Relaxed structures: CsLiBr2

In CsLiBr2, a fraction x of the Br atoms was replaced by Cl. Every composition used one cell of 8 atoms with 4 of these sites, and the atoms and the lattice relaxed.

CsLiBr2 (P4/nmm), relaxed in r2SCAN (GPAW):
{"group": "P4/nmm", "origin": 2, "cell": {"a": 5.194, "c": 9.963}, "sites": [["Br", "2a", 0.25, 0.75, 0], ["Br", "2c", 0.25, 0.25, 0.6646], ["Cs", "2c", 0.25, 0.25, 0.2997], ["Li", "2c", 0.25, 0.25, 0.9161]]}

CsLiBr2 (P4/nmm), relaxed in revPBE+D3(BJ) (CP2K):
{"group": "P4/nmm", "origin": 2, "cell": {"a": 5.182, "c": 10.001}, "sites": [["Br", "2a", 0.25, 0.75, 0], ["Br", "2c", 0.25, 0.25, 0.6691], ["Cs", "2c", 0.25, 0.25, 0.302], ["Li", "2c", 0.25, 0.25, 0.9188]]}

Cs2Li2Br3Cl (P4mm), relaxed in PBEsol (VASP):
{"group": "P4mm", "cell": {"a": 5.08, "c": 9.665}, "sites": [["Br", "1b", 0.5, 0.5, 0.3385], ["Br", "2c", 0, 0.5, 0.9982], ["Cl", "1a", 0, 0, 0.6685], ["Cs", "1a", 0, 0, 0.3063], ["Cs", "1b", 0.5, 0.5, 0.701], ["Li", "1a", 0, 0, 0.9067], ["Li", "1b", 0.5, 0.5, 0.0827]]}

Cs2Li2Br3Cl (P4mm), relaxed in r2SCAN (GPAW):
{"group": "P4mm", "cell": {"a": 5.155, "c": 9.791}, "sites": [["Br", "1b", 0.5, 0.5, 0.3376], ["Br", "2c", 0, 0.5, 0.9981], ["Cl", "1a", 0, 0, 0.6694], ["Cs", "1a", 0, 0, 0.3065], ["Cs", "1b", 0.5, 0.5, 0.7006], ["Li", "1a", 0, 0, 0.9072], ["Li", "1b", 0.5, 0.5, 0.0824]]}

Cs2Li2Br3Cl (P4mm), relaxed in revPBE+D3(BJ) (CP2K):
{"group": "P4mm", "cell": {"a": 5.147, "c": 9.86}, "sites": [["Br", "1b", 0.5, 0.5, 0.3329], ["Br", "2c", 0, 0.5, 0.9989], ["Cl", "1a", 0, 0, 0.6741], ["Cs", "1a", 0, 0, 0.3076], ["Cs", "1b", 0.5, 0.5, 0.6978], ["Li", "1a", 0, 0, 0.9097], ["Li", "1b", 0.5, 0.5, 0.0801]]}

CsLiBrCl (P4/nmm), relaxed in PBEsol (VASP):
{"group": "P4/nmm", "origin": 2, "cell": {"a": 5.042, "c": 9.486}, "sites": [["Br", "2a", 0.25, 0.75, 0], ["Cl", "2c", 0.25, 0.25, 0.6653], ["Cs", "2c", 0.25, 0.25, 0.3059], ["Li", "2c", 0.25, 0.25, 0.9078]]}

CsLiBrCl (P4/nmm), relaxed in revPBE+D3(BJ) (CP2K):
{"group": "P4/nmm", "origin": 2, "cell": {"a": 5.107, "c": 9.692}, "sites": [["Br", "2a", 0.25, 0.75, 0], ["Cl", "2c", 0.25, 0.25, 0.671], ["Cs", "2c", 0.25, 0.25, 0.3083], ["Li", "2c", 0.25, 0.25, 0.9105]]}

Cs2Li2BrCl3 (P-4m2), unstable to distortion according to a learned potential, relaxed in PBEsol (VASP):
{"group": "P-4m2", "cell": {"a": 4.942, "c": 9.437}, "sites": [["Br", "1b", 0.5, 0.5, 0], ["Cl", "1a", 0, 0, 0], ["Cl", "2g", 0, 0.5, 0.6673], ["Cs", "2g", 0, 0.5, 0.3044], ["Li", "2g", 0, 0.5, 0.9126]]}

Cs2Li2BrCl3 (P-4m2), unstable to distortion according to a learned potential, relaxed in revPBE+D3(BJ) (CP2K):
{"group": "P-4m2", "cell": {"a": 5.01, "c": 9.636}, "sites": [["Br", "1b", 0.5, 0.5, 0], ["Cl", "1a", 0, 0, 0], ["Cl", "2g", 0, 0.5, 0.6729], ["Cs", "2g", 0, 0.5, 0.3065], ["Li", "2g", 0, 0.5, 0.9154]]}

CsLiCl2 (P4/nmm), relaxed in PBE (GPAW):
{"group": "P4/nmm", "origin": 2, "cell": {"a": 4.939, "c": 9.621}, "sites": [["Cl", "2a", 0.25, 0.75, 0], ["Cl", "2c", 0.25, 0.25, 0.6725], ["Cs", "2c", 0.25, 0.25, 0.3051], ["Li", "2c", 0.25, 0.25, 0.919]]}

CsLiCl2 (P4/nmm), relaxed in revPBE+D3(BJ) (CP2K):
{"group": "P4/nmm", "origin": 2, "cell": {"a": 4.916, "c": 9.556}, "sites": [["Cl", "2a", 0.25, 0.75, 0], ["Cl", "2c", 0.25, 0.25, 0.6749], ["Cs", "2c", 0.25, 0.25, 0.3045], ["Li", "2c", 0.25, 0.25, 0.9212]]}
